Relaxed structures: Sn3GeSe8

Sheets with different numbers of (0001) layers were taken from layered Sn3GeSe8, stacked as in the bulk. Each sheet stands free in vacuum, and its atoms and in-plane lattice relaxed.

Sn3GeSe8 (P-3m1), relaxed in PBE+D3(BJ) (GPAW):
{"group": "P-3m1", "cell": {"a": 7.562, "c": 5.969}, "sites": [["Ge", "1a", 0, 0, 0], ["Se", "2d", "1/3", "2/3", 0.7289], ["Se", "6i", 0.1601, 0.3203, 0.2604], ["Sn", "3e", 0, 0.5, 0]]}

A sheet of Sn3GeSe8 (P-3m1), 1 layer, relaxed in PBE+D3(BJ) (GPAW):
12
Lattice="7.5392 0 0 -3.7696 6.5292 0 0 0 16.2415" pbc="T T F"
Se 0 4.353 6.513
Se 1.804 1.041 6.557
Se 5.736 1.041 6.557
Se 3.77 4.446 6.557
Ge 0 0 8.121
Sn 3.77 0 8.121
Sn -1.885 3.265 8.121
Sn 1.885 3.265 8.121
Se 0 2.083 9.684
Se 3.77 2.176 9.728
Se -1.966 5.488 9.684
Se 1.966 5.488 9.684

A sheet of Sn3GeSe8 (P-3m1), 2 layers, relaxed in PBE+D3(BJ) (GPAW):
24
Lattice="7.5558 0 0 -3.7779 6.5435 0 0 0 22.213" pbc="T T F"
Se 0 4.362 6.519
Se 1.812 1.046 6.567
Se 5.743 1.046 6.567
Se 3.778 4.451 6.567
Ge 0 0 8.121
Sn -1.888 3.273 8.127
Sn 1.888 3.273 8.127
Sn 0 6.542 8.127
Se 0 2.092 9.68
Se 3.778 2.181 9.743
Se -1.966 5.498 9.68
Se 1.966 5.498 9.68
Se 1.812 1.046 12.533
Se 5.744 1.046 12.533
Se 0 4.362 12.47
Se 3.778 4.452 12.533
Ge 0 0 14.092
Sn 3.778 0.002 14.086
Sn 1.89 3.271 14.086
Sn 5.665 3.271 14.086
Se 0 2.093 15.646
Se -1.966 5.497 15.646
Se 1.966 5.497 15.646
Se 3.778 2.181 15.694
